Computed properties of Co2RuNi (Cmmm)

This crystal was built from Co2PdNi (Cmmm; itself made from Co by substitution) by replacing Pd by Ru.

The geometry is from PBEsol (VASP, 500 eV cutoff) under symmetry constraints. Single-point runs followed with revTPSS (VASP). Values from the machine-learned potential MACE-MPA-0 follow a separate relaxation.

Computing times, on virtual CPUs of a shared server
Method | k-points | One run
PBEsol (VASP) | 8×8×13 | 3.3 min on 1 CPU
revTPSS (VASP) | 8×8×13 | 6 min on 6 CPUs
MACE-MPA-0 | n/a | under 1 s on 1 CPU
One run is the wall time to compute the 4-atom cell from scratch, at fixed geometry with those k-points, plus any analysis of its bands, orbitals and charges, which differs between methods.

The density of states is a broadened average over interpolated bands, and can be 20% or more from the value at the Fermi level itself. The Fermi velocity is from interpolated bands, which at times puts it 10 to 20% too low. Bulk Co2RuNi was computed with parallel spins. At its relaxed geometry under PBEsol, the lower of two antiparallel starts ends about 25 meV per magnetic atom higher, and no other order was tried.

Property | PBEsol | MACE-MPA-0 | revTPSS
Formation energy (eV/atom) | 0.141 | 0.151 | n/a
Spin moment per atom (μB) | 0.82 | n/a | 0.94
Volume per atom (Å³) | 11.18 | 11.86 | n/a
Bulk modulus (GPa) | n/a | 222 | n/a
Density of states at E_F (states/eV per atom) | 1.40 | n/a | 1.33
Mean Fermi velocity (10⁵ m/s) | 2.9 | n/a | 2.9

It has no band gap in PBEsol, and the states at the Fermi level are mainly Co d and Ru d.

At 0 K, MACE-MPA-0 finds no imaginary vibration in a supercell of 64 atoms. In PBEsol it is unstable against its elements.

The crystal is orthorhombic (Cmmm). Its primitive cell in JSON:
{"lattice_angstrom": [[2.505, -3.5606, 0.0], [2.505, 3.5606, 0.0], [0.0, 0.0, 2.5059]], "species": ["Co", "Co", "Ni", "Ru"], "fractional": [[0.5, 0.0, 0.5], [0.0, 0.5, 0.5], [0.5, 0.5, 0.0], [0.0, 0.0, 0.0]]}